V3NbMn4 (Pmmm)

This crystal was modelled from Ti3NbMn4 (Pmmm) by replacing Ti by V.

We optimised the atoms and lattice with plane-wave PBEsol in VASP, keeping the symmetry. We then ran r2SCAN (VASP) on the result. For comparison we relaxed it with the machine-learned potential MACE-MPA-0.

Computing times, on virtual CPUs of a shared Intel Xeon server
Method | k-points | One run
PBEsol (VASP) | 13×9×5 | 82 s on 6 CPUs
r2SCAN (VASP) | 13×9×5 | 3.6 min on 4 CPUs
RPA@r2SCAN (VASP) | n/a | 2.4 h on 16 CPUs
MACE-MPA-0 | n/a | under 1 s on 1 CPU
One run is the wall time to compute the 8-atom cell from scratch, at fixed geometry with those k-points, plus any analysis of its bands, orbitals and charges, which differs between methods. The RPA's time for a cell covers about twenty starts of its program, on the primitive cell and several k-meshes, which count as one run.

The properties listed below are for a state with no moment on Mn. The formation energy's elemental references include antiferromagnetic fcc Mn. The density of states is a broadened average over interpolated bands, and can be 20% or more from the value at the Fermi level itself.

Property | Method and value
Formation energy (eV/atom) | PBEsol gives −0.252, MACE-MPA-0 gives −0.242
Volume per atom (Å³) | PBEsol gives 12.06, MACE-MPA-0 gives 12.63
Bulk modulus (GPa) | MACE-MPA-0 gives 246
Density of states at E_F (states/eV per atom) | PBEsol gives 0.38, r2SCAN gives 0.29

It has no band gap in PBEsol, and the states at the Fermi level are mainly Mn d and V d.

At 0 K, MACE-MPA-0 finds no imaginary vibration in a supercell of 64 atoms. The RPA's numerical error is about 5 meV per atom in a crystal with a clear gap and 15 in one without, or at times three times that, so it doesn't resolve smaller differences. Its formation energies count from magnetic elements whose own energies can be 0.1 to 0.2 eV per atom off. In RPA@r2SCAN (VASP), at the PBEsol geometry and so with some strain energy, this crystal's formation energy from the elements is −0.221 eV/atom.

The crystal is orthorhombic (Pmmm). Its primitive cell in JSON:
{"lattice_angstrom": [[0.0, 2.8911, 0.0], [4.0864, 0.0, 0.0], [0.0, 0.0, -8.1644]], "species": ["V", "V", "V", "Mn", "Mn", "Mn", "Mn", "Nb"], "fractional": [[0.0, 0.0, 0.0], [0.0, 0.5, 0.2421], [0.0, 0.5, 0.7579], [0.5, 0.5, 0.0], [0.5, 0.5, 0.5], [0.5, 0.0, 0.2394], [0.5, 0.0, 0.7606], [0.0, 0.0, 0.5]]}